Relaxed structures: C7H4Br2O

Biaxial strain was applied to C7H4Br2O in the (010) plane. Positive strain is tensile. The atoms and the rest of the lattice relaxed, so that the only stress is the imposed one.

C7H4Br2O (P21/m), relaxed in HSE06+D3 (VASP):
{"group": "P2_1/m", "cell": {"a": 4.085, "b": 14.869, "c": 6.153, "beta": 91.82}, "sites": [["Br", "4f", 0.1182, 0.0649, 0.7808], ["C", "2e", 0.1199, 0.25, 0.7024], ["C", "4f", 0.2323, 0.1652, 0.6104], ["C", "4f", 0.3929, 0.1461, 0.4257], ["C", "4f", 0.4851, 0.7043, 0.7336], ["H", "4f", 0.3715, 0.6721, 0.8701], ["H", "4f", 0.4344, 0.0753, 0.395], ["O", "2e", 0.061, 0.75, 0.1416]]}

C7H4Br2O (P21/m), relaxed in rVV10 (our DFT code):
{"group": "P2_1/m", "cell": {"a": 3.967, "b": 14.693, "c": 6.076, "beta": 94.16}, "sites": [["Br", "4f", 0.124, 0.0602, 0.7872], ["C", "2e", 0.1209, 0.25, 0.7047], ["C", "4f", 0.2359, 0.164, 0.6118], ["C", "4f", 0.3959, 0.144, 0.4247], ["C", "4f", 0.4831, 0.7032, 0.7359], ["H", "4f", 0.3689, 0.6704, 0.8735], ["H", "4f", 0.4367, 0.0719, 0.3934], ["O", "2e", 0.0637, 0.75, 0.138]]}

C7H4Br2O (P21/m), -1.5% biaxial strain in the (010) plane, relaxed in HSE06+D3 (VASP):
{"group": "P2_1/m", "cell": {"a": 4.027, "b": 14.999, "c": 6.05, "beta": 92.01}, "sites": [["Br", "4f", 0.1185, 0.0665, 0.782], ["C", "2e", 0.1211, 0.25, 0.7017], ["C", "4f", 0.235, 0.1658, 0.6091], ["C", "4f", 0.3978, 0.1468, 0.4218], ["C", "4f", 0.4784, 0.7047, 0.7393], ["H", "4f", 0.3623, 0.6729, 0.8776], ["H", "4f", 0.4395, 0.0766, 0.3903], ["O", "2e", 0.0636, 0.75, 0.1406]]}

C7H4Br2O (P21/m), -1.5% biaxial strain in the (010) plane, relaxed in rVV10 (our DFT code):
{"group": "P2_1/m", "cell": {"a": 3.908, "b": 14.816, "c": 5.988, "beta": 94.12}, "sites": [["Br", "4f", 0.1198, 0.0618, 0.7868], ["C", "2e", 0.1148, 0.25, 0.7011], ["C", "4f", 0.2327, 0.1646, 0.6083], ["C", "4f", 0.3947, 0.1447, 0.4186], ["C", "4f", 0.4841, 0.7036, 0.7443], ["H", "4f", 0.3685, 0.6713, 0.8841], ["H", "4f", 0.4371, 0.0732, 0.387], ["O", "2e", 0.0755, 0.75, 0.1409]]}

C7H4Br2O (P21/m), -1.5% biaxial strain in the (010) plane, relaxed in r2SCAN+D3(BJ) (our DFT code):
{"group": "P2_1/m", "cell": {"a": 3.926, "b": 14.892, "c": 5.96, "beta": 93.95}, "sites": [["Br", "4f", 0.1185, 0.0647, 0.7852], ["C", "2e", 0.1169, 0.25, 0.7019], ["C", "4f", 0.2348, 0.1654, 0.6094], ["C", "4f", 0.3989, 0.1459, 0.4211], ["C", "4f", 0.478, 0.7041, 0.7408], ["H", "4f", 0.3612, 0.6722, 0.8795], ["H", "4f", 0.4411, 0.0752, 0.3902], ["O", "2e", 0.0717, 0.75, 0.1417]]}

C7H4Br2O (P21/m), +1.5% biaxial strain in the (010) plane, relaxed in HSE06+D3 (VASP):
{"group": "P2_1/m", "cell": {"a": 4.149, "b": 14.76, "c": 6.235, "beta": 92.01}, "sites": [["Br", "4f", 0.1212, 0.0635, 0.781], ["C", "2e", 0.1237, 0.25, 0.7047], ["C", "4f", 0.2343, 0.1646, 0.6135], ["C", "4f", 0.393, 0.1454, 0.4317], ["C", "4f", 0.4862, 0.7039, 0.7254], ["H", "4f", 0.3743, 0.6714, 0.8597], ["H", "4f", 0.4334, 0.0741, 0.4013], ["O", "2e", 0.0535, 0.75, 0.1412]]}

C7H4Br2O (P21/m), +1.5% biaxial strain in the (010) plane, relaxed in rVV10 (our DFT code):
{"group": "P2_1/m", "cell": {"a": 4.027, "b": 14.556, "c": 6.17, "beta": 94.12}, "sites": [["Br", "4f", 0.1218, 0.0586, 0.7859], ["C", "2e", 0.116, 0.25, 0.7043], ["C", "4f", 0.2302, 0.1633, 0.6124], ["C", "4f", 0.3872, 0.1432, 0.4277], ["C", "4f", 0.495, 0.7028, 0.7315], ["H", "4f", 0.3844, 0.6695, 0.8676], ["H", "4f", 0.428, 0.0704, 0.3971], ["O", "2e", 0.0655, 0.75, 0.1406]]}

C7H4Br2O (P21/m), +1.5% biaxial strain in the (010) plane, relaxed in r2SCAN+D3(BJ) (our DFT code):
{"group": "P2_1/m", "cell": {"a": 4.046, "b": 14.655, "c": 6.142, "beta": 93.95}, "sites": [["Br", "4f", 0.1208, 0.0617, 0.7843], ["C", "2e", 0.1195, 0.25, 0.7057], ["C", "4f", 0.2339, 0.1642, 0.6144], ["C", "4f", 0.3944, 0.1445, 0.4316], ["C", "4f", 0.4849, 0.7034, 0.726], ["H", "4f", 0.3721, 0.6706, 0.8607], ["H", "4f", 0.435, 0.0727, 0.4018], ["O", "2e", 0.0611, 0.75, 0.1411]]}

C7H4Br2O (P21/m), +3% biaxial strain in the (010) plane, relaxed in HSE06+D3 (VASP):
{"group": "P2_1/m", "cell": {"a": 4.211, "b": 14.661, "c": 6.327, "beta": 92.01}, "sites": [["Br", "4f", 0.1217, 0.0622, 0.7811], ["C", "2e", 0.1248, 0.25, 0.7067], ["C", "4f", 0.2334, 0.164, 0.6163], ["C", "4f", 0.3895, 0.1448, 0.4369], ["C", "4f", 0.4913, 0.7036, 0.7181], ["H", "4f", 0.3817, 0.6707, 0.8506], ["H", "4f", 0.4287, 0.073, 0.4067], ["O", "2e", 0.0487, 0.75, 0.1409]]}

C7H4Br2O (P21/m), +3% biaxial strain in the (010) plane, relaxed in rVV10 (our DFT code):
{"group": "P2_1/m", "cell": {"a": 4.087, "b": 14.452, "c": 6.261, "beta": 94.12}, "sites": [["Br", "4f", 0.124, 0.0571, 0.7867], ["C", "2e", 0.1193, 0.25, 0.7076], ["C", "4f", 0.2314, 0.1627, 0.6162], ["C", "4f", 0.3862, 0.1425, 0.4341], ["C", "4f", 0.4976, 0.7024, 0.723], ["H", "4f", 0.3893, 0.6688, 0.8572], ["H", "4f", 0.4258, 0.0692, 0.4038], ["O", "2e", 0.0582, 0.75, 0.139]]}

C7H4Br2O (P21/m), +3% biaxial strain in the (010) plane, relaxed in r2SCAN+D3(BJ) (our DFT code):
{"group": "P2_1/m", "cell": {"a": 4.105, "b": 14.535, "c": 6.232, "beta": 93.95}, "sites": [["Br", "4f", 0.1213, 0.0601, 0.784], ["C", "2e", 0.1211, 0.25, 0.7077], ["C", "4f", 0.2334, 0.1635, 0.617], ["C", "4f", 0.3918, 0.1437, 0.4369], ["C", "4f", 0.4887, 0.703, 0.7185], ["H", "4f", 0.378, 0.6698, 0.8513], ["H", "4f", 0.4314, 0.0713, 0.4073], ["O", "2e", 0.0558, 0.75, 0.1409]]}

C7H4Br2O (P21/m), +3% biaxial strain in the (010) plane, other dimensions held, relaxed in HSE06+D3 (VASP):
{"group": "P2_1/m", "cell": {"a": 4.211, "b": 14.881, "c": 6.327, "beta": 92.01}, "sites": [["Br", "4f", 0.125, 0.0647, 0.7812], ["C", "2e", 0.1318, 0.25, 0.7088], ["C", "4f", 0.2388, 0.1652, 0.6176], ["C", "4f", 0.3951, 0.1463, 0.4382], ["C", "4f", 0.4849, 0.7043, 0.7164], ["H", "4f", 0.3749, 0.6719, 0.8488], ["H", "4f", 0.4335, 0.0755, 0.4079], ["O", "2e", 0.0397, 0.75, 0.1378]]}

C7H4Br2O (P21/m), +3% biaxial strain in the (010) plane, other dimensions held, relaxed in rVV10 (our DFT code):
{"group": "P2_1/m", "cell": {"a": 4.087, "b": 14.685, "c": 6.261, "beta": 94.12}, "sites": [["Br", "4f", 0.1243, 0.0598, 0.7859], ["C", "2e", 0.1208, 0.25, 0.7074], ["C", "4f", 0.2325, 0.1639, 0.616], ["C", "4f", 0.3873, 0.1441, 0.4339], ["C", "4f", 0.4964, 0.7032, 0.723], ["H", "4f", 0.388, 0.6701, 0.8573], ["H", "4f", 0.4267, 0.0719, 0.4035], ["O", "2e", 0.0565, 0.75, 0.139]]}

C7H4Br2O (P21/m), +3% biaxial strain in the (010) plane, other dimensions held, relaxed in r2SCAN+D3(BJ) (our DFT code):
{"group": "P2_1/m", "cell": {"a": 4.105, "b": 14.762, "c": 6.232, "beta": 93.95}, "sites": [["Br", "4f", 0.125, 0.0627, 0.7848], ["C", "2e", 0.1292, 0.25, 0.7108], ["C", "4f", 0.2394, 0.1648, 0.6191], ["C", "4f", 0.3974, 0.1453, 0.4388], ["C", "4f", 0.4822, 0.7037, 0.7161], ["H", "4f", 0.3712, 0.6711, 0.8488], ["H", "4f", 0.4359, 0.0739, 0.4088], ["O", "2e", 0.0452, 0.75, 0.1365]]}
